Crystal record: Sc3AuAl2 (P4/mmm)

The starting structure is a calculated one from the Alexandria database (agm003438415).

We optimised the atoms and lattice with plane-wave r2SCAN in our DFT code, keeping the symmetry. We then ran the hybrid HSE06 (our DFT code) on the result. For comparison we relaxed it with PBEsol (our DFT code) and the machine-learned potential PET-OMat-S.

Computing times, on virtual CPUs of a shared AMD EPYC server
Method | k-points | One run
r2SCAN (our DFT code) | 11×11×4 | 36 s on 1 CPU
r2SCAN (VASP) | 11×11×4 | not given
PBEsol (our DFT code) | 11×11×4 | 33 s on 1 CPU
HLE17 (VASP) | 11×11×4 | not given
r2SCAN+SOC (our DFT code) | 11×11×4 | 84 s on 1 CPU
HSE06 (our DFT code) | 10×10×4 | 47 s on 4 CPUs
PET-OMat-S | n/a | under 1 s on 1 CPU
One run is the wall time to compute the 6-atom cell from scratch, at fixed geometry with those k-points, plus any analysis of its bands, orbitals and charges, which differs between methods.

HSE06 tends to make a metal's bands too wide and its moments too large, so a GGA is often nearer to measurement. The density of states is a broadened average over interpolated bands, and can be 20% or more from the value at the Fermi level itself.

The crystal is tetragonal (P4/mmm). Its primitive cell in POSCAR format:
Sc3AuAl2
1.0
3.4175 0 0
0 3.4175 0
0 0 9.9371
Al Sc Au
2 3 1
Direct
0.5 0.5 0.1648
0.5 0.5 0.8352
0 0 0
0 0 0.3357
0 0 0.6643
0.5 0.5 0.5

At 0 K, PBEsol finds no imaginary vibration at the zone centre, though PET-OMat-S finds a vibration that is very soft or unstable.

Formation energy (eV/atom): r2SCAN gives −0.610, PBEsol gives −0.579, PET-OMat-S gives −0.560
Volume per atom (Å³): r2SCAN gives 19.34, PBEsol gives 18.88, PET-OMat-S gives 19.53
Bulk modulus (GPa): PBEsol gives 91, PET-OMat-S gives 81
Density of states at E_F (states/eV per atom): r2SCAN gives 0.62, HSE06 gives 0.45, PBEsol gives 0.74
Shear modulus (GPa): PBEsol gives 42, PET-OMat-S gives 32
Highest phonon at Γ (cm⁻¹): PBEsol gives 279, PET-OMat-S gives 270

It has no band gap in r2SCAN, and the states at the Fermi level are mainly Sc d. It has none in HSE06 either.